Orthorhombic Ti2NbCo9 from first principles

The starting structure is that of TiCo3 (Pm-3m), with 1/3 of the Ti replaced by Nb in one ordered arrangement.

r2SCAN: meta-GGA DFT (VASP), gave the structure
PBEsol: plane-wave DFT (VASP), relaxed for itself
SevenNet-l3i5: machine-learned potential, relaxed for itself

Computing times, on virtual CPUs of a shared Intel Xeon server
Method | k-points | One run
r2SCAN (VASP) | 7×7×10 | 5.1 min on 16 CPUs
PBEsol (VASP) | 7×7×10 | 64 s on 16 CPUs
SevenNet-l3i5 | n/a | under 1 s on 1 CPU
One run is the wall time to compute the 12-atom cell from scratch, at fixed geometry with those k-points, plus any analysis of its bands, orbitals and charges, which differs between methods.

The properties listed below are for a state with no moment on Co. The density of states is a broadened average over interpolated bands, and can be 20% or more from the value at the Fermi level itself. The k-mesh alone can make changes of about 3% in the density of states, so its trend here is hardly resolved.

The crystal is orthorhombic (Cmmm). Its primitive cell in POSCAR format:
Ti2NbCo9
1.0
2.5183 -7.5542 0
2.5183 7.5542 0
0 0 3.5621
Ti Co Nb
2 9 1
Direct
0.1674 0.8326 0
0.8326 0.1674 0
0.3316 0.1624 0.5
0.5 0 0.5
0.6679 0.3321 0
0.6684 0.8376 0.5
0.8376 0.6684 0.5
0 0 0
0 0.5 0.5
0.1624 0.3316 0.5
0.3321 0.6679 0
0.5 0.5 0

Method | Formation energy (eV/atom) | Bulk modulus (GPa) | Density of states within 0.4 eV of E_F (states/eV per atom)
r2SCAN | −0.066 | n/a | 1.07
PBEsol | −0.268 | n/a | 1.32
SevenNet-l3i5 | −0.273 | 166 | n/a

At 0 K, SevenNet-l3i5 finds no imaginary vibration in a supercell of 24 atoms.